Relaxed structures: MoSn2S6

A uniaxial stress strained MoSn2S6 along [100]. Positive strain is tensile. Indices refer to the conventional cell of the ordered crystal (C2/m). On the hexagonal axes of the simpler crystal in which Mo and Sn aren't told apart, [100] is of the type <10-10>. The atoms and the rest of the lattice relaxed, so that the only stress is the imposed one.

MoSn2S6 (C2/m), spin-polarized, unstable to distortion according to a learned potential, relaxed in rev-vdW-DF2 (VASP):
{"group": "C2/m", "cell": {"a": 19.496, "b": 3.52, "c": 5.626, "beta": 91.31}, "sites": [["Mo", "2b", 0, 0.5, 0], ["S", "4i", 0.0505, 0, 0.7518], ["S", "4i", 0.1015, 0.5, 0.2508], ["S", "4i", 0.2219, 0.5, 0.7318], ["Sn", "4i", 0.1669, 0, 0.9975]]}

MoSn2S6 (C2/m), -2% uniaxial strain along [100], spin-polarized, relaxed in rev-vdW-DF2 (VASP):
{"group": "C2/m", "cell": {"a": 19.106, "b": 3.533, "c": 5.684, "beta": 90.87}, "sites": [["Mo", "2b", 0, 0.5, 0], ["S", "4i", 0.0509, 0, 0.7523], ["S", "4i", 0.1021, 0.5, 0.251], ["S", "4i", 0.2222, 0.5, 0.7323], ["Sn", "4i", 0.167, 0, 0.9973]]}

MoSn2S6 (C2/m), -1% uniaxial strain along [100], spin-polarized, relaxed in rev-vdW-DF2 (VASP):
{"group": "C2/m", "cell": {"a": 19.301, "b": 3.526, "c": 5.655, "beta": 91.12}, "sites": [["Mo", "2b", 0, 0.5, 0], ["S", "4i", 0.0507, 0, 0.7521], ["S", "4i", 0.1018, 0.5, 0.2509], ["S", "4i", 0.222, 0.5, 0.7321], ["Sn", "4i", 0.167, 0, 0.9975]]}

MoSn2S6 (C2/m), +1% uniaxial strain along [100], spin-polarized, relaxed in rev-vdW-DF2 (VASP):
{"group": "C2/m", "cell": {"a": 19.691, "b": 3.517, "c": 5.593, "beta": 91.5}, "sites": [["Mo", "2b", 0, 0.5, 0], ["S", "4i", 0.0504, 0, 0.7517], ["S", "4i", 0.1014, 0.5, 0.2507], ["S", "4i", 0.2218, 0.5, 0.7314], ["Sn", "4i", 0.1669, 0, 0.9974]]}

MoSn2S6 (C2/m), +2% uniaxial strain along [100], spin-polarized, relaxed in rev-vdW-DF2 (VASP):
{"group": "C2/m", "cell": {"a": 19.886, "b": 3.511, "c": 5.565, "beta": 91.66}, "sites": [["Mo", "2b", 0, 0.5, 0], ["S", "4i", 0.0501, 0, 0.7511], ["S", "4i", 0.1009, 0.5, 0.251], ["S", "4i", 0.2217, 0.5, 0.7307], ["Sn", "4i", 0.1668, 0, 0.9974]]}

MoSn2S6 (C2/m), +2% uniaxial strain along [100], other dimensions held, spin-polarized, relaxed in rev-vdW-DF2 (VASP):
{"group": "C2/m", "cell": {"a": 19.886, "b": 3.52, "c": 5.626, "beta": 91.34}, "sites": [["Mo", "2b", 0, 0.5, 0], ["S", "4i", 0.0503, 0, 0.7534], ["S", "4i", 0.1007, 0.5, 0.2476], ["S", "4i", 0.2222, 0.5, 0.7337], ["Sn", "4i", 0.1668, 0, 0.9963]]}
